WSe3 (Pbca)

WSe3 was derived from WO3 (P21/c) by replacing O by Se.

Structure relaxed by PBE in our DFT code. Also run on that structure: the hybrid HSE06@PBE (GPAW).

Computing times, on virtual CPUs of a shared Intel Xeon (Granite Rapids) server
Method | k-points | One run
PBE (our DFT code) | 3×3×2 | 2.2 min on 6 CPUs
r2SCAN+rVV10 (our DFT code) | 3×3×2 | 77 s on 4 CPUs
HSE06@PBE (GPAW) | 1×2×1 | not given
One run is the wall time to compute the 32-atom cell from scratch, at fixed geometry with those k-points, plus any analysis of its bands, orbitals and charges, which differs between methods.

The cell's proportions changed by 60% as it relaxed. A machine-learned potential finds that this structure, once disturbed, distorts and gains at least 12 meV per atom. Spin-orbit coupling is left out of the properties listed below, though the crystal holds W.

Property | PBE | HSE06@PBE
Band gap (eV) | 0.57 | 0.77
Formation energy (eV/atom) | −0.133 | n/a
Volume per atom (Å³) | 33.39 | n/a
Harmonic-mean electron mass (m_e) | 0.696 | n/a
Harmonic-mean hole mass (m_e) | 0.68 | n/a

In PBE the gap is direct; the valence edge is mainly W d; the conduction edge is mainly Se p and W d. The machine-learned potential PET-MAD-S 1.6 has no result, as it relaxes the crystal to another structure.

At 0 K, PBE finds almost no stiffness against one strain. r2SCAN+rVV10 in our DFT code relaxes the crystal into a higher symmetry, or very nearly so.

data_WSe3
_symmetry_space_group_name_H-M 'Pbca'
_symmetry_Int_Tables_number 61
_cell_length_a 8.796
_cell_length_b 8.81
_cell_length_c 13.787
_cell_angle_alpha 90
_cell_angle_beta 90
_cell_angle_gamma 90
loop_
_atom_site_label
_atom_site_fract_x
_atom_site_fract_y
_atom_site_fract_z
Se1 0.3502 0.4997 0.0041
Se2 0.0009 0.3502 0.0042
Se3 0.2432 0.2489 0.2854
W1 0.2489 0.25 0.4484

W has 5 Se at 2.25 to 2.49 Å.